Crystal record: Ta2WMoN4 (P-3m1)

This crystal was derived from Nb2WMoN4 (P-3m1; itself made from MoN by substitution) by replacing Nb by Ta.

Method
PBE: plane-wave DFT (Quantum ESPRESSO), gave the structure
PET-OMAD-S: machine-learned potential, relaxed for itself
PBEsol: plane-wave DFT (VASP), relaxed for itself

Computing times, on virtual CPUs of a shared server
Method | k-points | One run
PBE (Quantum ESPRESSO) | 16×16×4 | 3 min on 8 CPUs
PBEsol (VASP) | 16×16×4 | not given
SCAN (VASP) | 16×16×4 | not given
PET-OMAD-S | n/a | under 1 s on 1 CPU
One run is the wall time to compute the 8-atom cell from scratch, at fixed geometry with those k-points, plus any analysis of its bands, orbitals and charges, which differs between methods.

The density of states is a broadened average over interpolated bands, and can be 20% or more from the value at the Fermi level itself.

Structure
data_Ta2WMoN4
_symmetry_space_group_name_H-M 'P-3m1'
_symmetry_Int_Tables_number 164
_cell_length_a 2.887
_cell_length_b 2.887
_cell_length_c 11.64
_cell_angle_alpha 90
_cell_angle_beta 90
_cell_angle_gamma 120
loop_
_atom_site_label
_atom_site_fract_x
_atom_site_fract_y
_atom_site_fract_z
N1 0.3333 0.6667 0.1238
N2 0.6667 0.3333 0.3765
Ta1 0 0 0.2485
Mo1 0 0 0
W1 0 0 0.5

Properties
Formation energy (eV/atom): PBE gives −0.626, PET-OMAD-S gives −0.806, PBEsol gives −0.839
Volume per atom (Å³): PBE gives 10.51, PET-OMAD-S gives 10.25, PBEsol gives 10.22
Bulk modulus (GPa): PET-OMAD-S gives 345
Density of states at E_F (states/eV per atom): PBE gives 0.41, PBEsol gives 0.39

It has no band gap in PBE.

Stability
At 0 K, PET-OMAD-S finds it unstable, with imaginary vibration in a supercell of 32 atoms (down to 135i cm⁻¹).